Relaxed structures: CdZnSn2O6

Biaxial strain was applied to CdZnSn2O6 in the (0001) plane. Positive strain is tensile. The atoms and the rest of the lattice relaxed, so that the only stress is the imposed one.

CdZnSn2O6 (R3), -0.5% biaxial strain in the (0001) plane, relaxed in PBEsol (VASP):
{"group": "R3", "cell": {"a": 5.388, "c": 14.492}, "sites": [["Cd", "3a", 0, 0, 0.6308], ["O", "9b", 0.0004, 0.31, 0.755], ["O", "9b", 0.0643, 0.7052, 0.9147], ["Sn", "3a", 0, 0, 0.1502], ["Sn", "3a", 0, 0, 0.8469], ["Zn", "3a", 0, 0, 0.3631]]}

CdZnSn2O6 (R3), +0.5% biaxial strain in the (0001) plane, relaxed in PBEsol (VASP):
{"group": "R3", "cell": {"a": 5.442, "c": 14.344}, "sites": [["Cd", "3a", 0, 0, 0.6291], ["O", "9b", 0.0009, 0.3102, 0.755], ["O", "9b", 0.064, 0.7049, 0.9147], ["Sn", "3a", 0, 0, 0.15], ["Sn", "3a", 0, 0, 0.8472], ["Zn", "3a", 0, 0, 0.3646]]}

CdZnSn2O6 (R3), +1% biaxial strain in the (0001) plane, relaxed in PBEsol (VASP):
{"group": "R3", "cell": {"a": 5.469, "c": 14.271}, "sites": [["Cd", "3a", 0, 0, 0.6283], ["O", "9b", 0.0012, 0.3103, 0.755], ["O", "9b", 0.0638, 0.7047, 0.9147], ["Sn", "3a", 0, 0, 0.15], ["Sn", "3a", 0, 0, 0.8474], ["Zn", "3a", 0, 0, 0.3653]]}

CdZnSn2O6 (R3), +1% biaxial strain in the (0001) plane, other dimensions held, relaxed in PBEsol (VASP):
{"group": "R3", "cell": {"a": 5.469, "c": 14.419}, "sites": [["Cd", "3a", 0, 0, 0.6293], ["O", "9b", 0.0016, 0.3106, 0.7551], ["O", "9b", 0.0632, 0.7045, 0.9142], ["Sn", "3a", 0, 0, 0.1505], ["Sn", "3a", 0, 0, 0.847], ["Zn", "3a", 0, 0, 0.3654]]}
